Hexagonal ScPd6Si4 from first principles

The starting structure is a calculated one from the Alexandria database (agm006098320).

Structure relaxed by r2SCAN in the program VASP. Also run on that structure: the hybrid HSE06 (VASP). Relaxed separately: the machine-learned potential MACE-MPA-0 and SCAN+rVV10 (VASP).

Computing times, on virtual CPUs of a shared Intel Xeon server
Method | k-points | One run
r2SCAN (VASP) | 5×5×8 | 3.3 min on 1 CPU
SCAN (VASP) | 5×5×8 | 4.5 min on 1 CPU
SCAN+rVV10 (VASP) | 5×5×8 | 2.5 min on 2 CPUs
HSE06 (VASP) | 6×6×8 | 22 min on 16 CPUs
M06-SX (VASP) | 6×6×8 | 25 min on 16 CPUs
MACE-MPA-0 | n/a | under 1 s on 1 CPU
One run is the wall time to compute the 11-atom cell from scratch, at fixed geometry with those k-points, plus any analysis of its bands, orbitals and charges, which differs between methods. HSE06 (VASP) takes its exact exchange from every second k-point along each axis. M06-SX (VASP) takes its exact exchange from every second k-point along each axis.

HSE06 tends to make a metal's bands too wide and its moments too large, so a GGA is often nearer to measurement. SCAN+rVV10 is the meta-GGA SCAN with nonlocal correlation for dispersion forces. The density of states is a broadened average over interpolated bands, and can be 20% or more from the value at the Fermi level itself.

data_ScPd6Si4
_symmetry_space_group_name_H-M 'P-6m2'
_symmetry_Int_Tables_number 187
_cell_length_a 7.138
_cell_length_b 7.138
_cell_length_c 3.733
_cell_angle_alpha 90
_cell_angle_beta 90
_cell_angle_gamma 120
loop_
_atom_site_label
_atom_site_fract_x
_atom_site_fract_y
_atom_site_fract_z
Si1 0 0 0
Si2 0.0413 0.5207 0.5
Sc1 0.6667 0.3333 0
Pd1 0.2012 0.4024 0
Pd2 0.2756 0.1378 0.5

Method | Formation energy (eV/atom) | Bulk modulus (GPa) | Density of states within 0.4 eV of E_F (states/eV per atom)
r2SCAN | −0.763 | n/a | 0.36
MACE-MPA-0 | −0.750 | 149 | n/a
SCAN+rVV10 | −0.849 | n/a | 0.35
HSE06 | n/a | n/a | 0.29

At 0 K, MACE-MPA-0 finds no imaginary vibration in a supercell of 22 atoms.